Relaxed structures: TaVSi2As2

In TaVSi2As2, one V atom in 4 was replaced by Cr, Zr or W. All runs used one cell of 24 atoms, in which the atoms and the lattice relaxed.

TaVSi2As2 (P4mm), relaxed in PBEsol:
{"group": "P4mm", "cell": {"a": 3.424, "c": 7.631}, "sites": [["As", "1a", 0, 0, 0.8557], ["As", "1b", 0.5, 0.5, 0.6323], ["Si", "2c", 0, 0.5, 0.2632], ["Ta", "1b", 0.5, 0.5, 0.9992], ["V", "1a", 0, 0, 0.5073]]}

Cr substituting for V in TaVSi2As2 (P4mm), 1 in 4, spin-polarized, relaxed in PBEsol:
{"group": "I4mm", "cell": {"a": 6.849, "c": 15.191}, "sites": [["As", "2a", 0, 0, 0.3228], ["As", "2a", 0, 0, 0.8226], ["As", "4b", 0, 0.5, 0.322], ["As", "8c", 0.2493, 0.2493, 0.4343], ["Cr", "2a", 0, 0, 0.4984], ["Si", "8d", 0, 0.2499, 0.6178], ["Si", "8d", 0, 0.2501, 0.1182], ["Ta", "8c", 0.2497, 0.2497, 0.7503], ["V", "2a", 0, 0, 0.9964], ["V", "4b", 0, 0.5, 0.4959]]}

Zr substituting for V in TaVSi2As2 (P4mm), 1 in 4, relaxed in PBEsol:
{"group": "I4mm", "cell": {"a": 6.9, "c": 15.495}, "sites": [["As", "2a", 0, 0, 0.3158], ["As", "2a", 0, 0, 0.8201], ["As", "4b", 0, 0.5, 0.322], ["As", "8c", 0.2415, 0.2415, 0.9323], ["Si", "8d", 0, 0.2499, 0.1187], ["Si", "8d", 0, 0.2529, 0.6222], ["Ta", "8c", 0.2495, 0.2495, 0.2506], ["V", "2a", 0, 0, 0.9962], ["V", "4b", 0, 0.5, 0.4973], ["Zr", "2a", 0, 0, 0.4921]]}

W substituting for V in TaVSi2As2 (P4mm), 1 in 4, relaxed in PBEsol:
{"group": "I4mm", "cell": {"a": 6.874, "c": 15.29}, "sites": [["As", "2a", 0, 0, 0.3199], ["As", "2a", 0, 0, 0.821], ["As", "4b", 0, 0.5, 0.322], ["As", "8c", 0.2468, 0.2468, 0.9325], ["Si", "8d", 0, 0.2493, 0.1185], ["Si", "8d", 0, 0.2527, 0.6202], ["Ta", "8c", 0.25, 0.25, 0.7504], ["V", "2a", 0, 0, 0.9968], ["V", "4b", 0, 0.5, 0.4968], ["W", "2a", 0, 0, 0.496]]}
